Monoclinic Li2SnGeO4 from first principles

This crystal was derived from Li2SnGeS4 (Cm) by replacing S by O.

PBEsol: plane-wave DFT (VASP), gave the structure
HSE06: hybrid DFT (VASP), at the PBEsol geometry
SevenNet-0: machine-learned potential, relaxed for itself
SCAN+rVV10: meta-GGA DFT (VASP), at the PBEsol geometry

Computing times, on virtual CPUs of a shared Intel Xeon server
Method | k-points | One run
PBEsol (VASP) | 7×7×7 | 2.1 min on 1 CPU
SCAN+rVV10 (VASP) | 7×7×7 | 6.8 min on 1 CPU
r2SCAN (VASP) | 7×7×7 | 3.8 min on 2 CPUs
PBE0 (VASP) | 4×4×4 | 3.4 min on 16 CPUs
HSE06 (VASP) | 3×3×3 | 2.4 min on 6 CPUs
SevenNet-0 | n/a | under 1 s on 1 CPU
One run is the wall time to compute the 8-atom cell from scratch, at fixed geometry with those k-points, plus any analysis of its bands, orbitals and charges, which differs between methods. Semilocal runs correct the energies, forces and stresses of HSE06 (VASP) for a coarse k-mesh, and a single run's time leaves them out.

SCAN+rVV10 is the meta-GGA SCAN with nonlocal correlation for dispersion forces. SCAN+rVV10 typically makes a semiconductor's gap 0.8 eV too narrow. The HSE06 k-mesh is coarse, which can put its gap about 0.05 eV off.

Property | Method and value
Band gap (eV) | PBEsol gives 2.71, HSE06 gives 3.86, SCAN+rVV10 gives 3.14
Formation energy (eV/atom) | PBEsol gives −1.819, SevenNet-0 gives −1.765
Volume per atom (Å³) | PBEsol gives 12.05, SevenNet-0 gives 12.72
Bulk modulus (GPa) | SevenNet-0 gives 49
Harmonic-mean electron mass (m_e) | PBEsol gives 0.631
Harmonic-mean hole mass (m_e) | HSE06 gives 1.18

In PBEsol the gap is nearly direct; the valence edge is mainly O p and Sn s; the conduction edge is mainly O p, Sn p and O s.

At 0 K, SevenNet-0 finds no imaginary vibration in a supercell of 64 atoms.

The crystal is monoclinic, Cm (No. 8), with a = 7.228 Å, b = 7.392 Å, c = 4.878 Å, β = 132.3°. Its sites are Li 4b (0.004, 0.250, 0.009); O 2a (0.174, 0, 0.292), 2a (0.443, 0, 0.084), 4b (0.151, 0.304, 0.763); Ge 2a (0.494, 0, 0.497); Sn 2a (0.045, 0, 0.578). Li has 4 O at 1.99 to 2.13 Å; Sn has 4 O at 2.14 to 2.35 Å; Ge has 4 O at 1.76 to 1.80 Å.